Relaxed structures: Mg6AuZn

In Mg6AuZn, one Au atom in 4 was replaced by Cd or Pt. All runs used one cell of 32 atoms, in which the atoms and the lattice relaxed.

Mg6AuZn (C2/m), relaxed in r2SCAN (VASP):
{"group": "C2/m", "cell": {"a": 6.579, "b": 6.562, "c": 8.033, "beta": 114.08}, "sites": [["Au", "2a", 0, 0, 0], ["Mg", "4i", 0.2498, 0.5, 0.4993], ["Mg", "8j", 0.1429, 0.25, 0.7856], ["Zn", "2b", 0, 0.5, 0]]}

Mg6AuZn (C2/m), relaxed in PBEsol (VASP):
{"group": "C2/m", "cell": {"a": 6.522, "b": 6.467, "c": 8.205, "beta": 113.36}, "sites": [["Au", "2a", 0, 0, 0], ["Mg", "4i", 0.2492, 0.5, 0.4986], ["Mg", "8j", 0.1435, 0.25, 0.7868], ["Zn", "2b", 0, 0.5, 0]]}

Cd substituting for Au in Mg6AuZn (C2/m), 1 in 4, relaxed in r2SCAN (VASP):
{"group": "C2/m", "cell": {"a": 13.184, "b": 13.134, "c": 8.118, "beta": 113.99}, "sites": [["Au", "2b", 0, 0.5, 0], ["Au", "4e", 0.25, 0.25, 0], ["Cd", "2a", 0, 0, 0], ["Mg", "4i", 0.1234, 0.5, 0.499], ["Mg", "4i", 0.1253, 0, 0.4957], ["Mg", "8j", 0.0718, 0.3755, 0.7886], ["Mg", "8j", 0.0742, 0.1288, 0.7774], ["Mg", "8j", 0.1237, 0.2511, 0.4948], ["Mg", "8j", 0.178, 0.3756, 0.2131], ["Mg", "8j", 0.1849, 0.1289, 0.2208], ["Zn", "4g", 0, 0.2456, 0], ["Zn", "4i", 0.2462, 0, 0.9998]]}

Cd substituting for Au in Mg6AuZn (C2/m), 1 in 4, relaxed in PBEsol (VASP):
{"group": "C2/m", "cell": {"a": 13.109, "b": 13.001, "c": 8.224, "beta": 113.4}, "sites": [["Au", "2b", 0, 0.5, 0], ["Au", "4e", 0.25, 0.25, 0], ["Cd", "2a", 0, 0, 0], ["Mg", "4i", 0.1231, 0.5, 0.499], ["Mg", "4i", 0.1258, 0, 0.4966], ["Mg", "8j", 0.0724, 0.3756, 0.7902], ["Mg", "8j", 0.0742, 0.1288, 0.7778], ["Mg", "8j", 0.1237, 0.2512, 0.4947], ["Mg", "8j", 0.1773, 0.3754, 0.2116], ["Mg", "8j", 0.1849, 0.1285, 0.2203], ["Zn", "4g", 0, 0.2446, 0], ["Zn", "4i", 0.2454, 0, 0.9983]]}

Pt substituting for Au in Mg6AuZn (C2/m), 1 in 4, relaxed in r2SCAN (VASP):
{"group": "C2/m", "cell": {"a": 13.238, "b": 13.205, "c": 7.885, "beta": 114.89}, "sites": [["Au", "2b", 0, 0.5, 0], ["Au", "4e", 0.25, 0.25, 0], ["Mg", "4i", 0.125, 0.5, 0.5005], ["Mg", "4i", 0.125, 0, 0.4986], ["Mg", "8j", 0.0695, 0.1226, 0.7867], ["Mg", "8j", 0.0711, 0.3746, 0.7849], ["Mg", "8j", 0.1256, 0.2501, 0.5029], ["Mg", "8j", 0.176, 0.1229, 0.213], ["Mg", "8j", 0.179, 0.3749, 0.2155], ["Pt", "2a", 0, 0, 0], ["Zn", "4g", 0, 0.2482, 0], ["Zn", "4i", 0.2487, 0, 0.0007]]}

Pt substituting for Au in Mg6AuZn (C2/m), 1 in 4, relaxed in PBEsol (VASP):
{"group": "C2/m", "cell": {"a": 13.043, "b": 13.015, "c": 8.091, "beta": 113.77}, "sites": [["Au", "2b", 0, 0.5, 0], ["Au", "4e", 0.25, 0.25, 0], ["Mg", "4i", 0.1254, 0, 0.501], ["Mg", "4i", 0.1255, 0.5, 0.5017], ["Mg", "8j", 0.07, 0.1227, 0.7892], ["Mg", "8j", 0.0716, 0.3747, 0.7863], ["Mg", "8j", 0.1252, 0.2501, 0.5011], ["Mg", "8j", 0.1753, 0.1228, 0.2109], ["Mg", "8j", 0.1786, 0.3748, 0.2136], ["Pt", "2a", 0, 0, 0], ["Zn", "4g", 0, 0.2489, 0], ["Zn", "4i", 0.2491, 0, 0.0002]]}
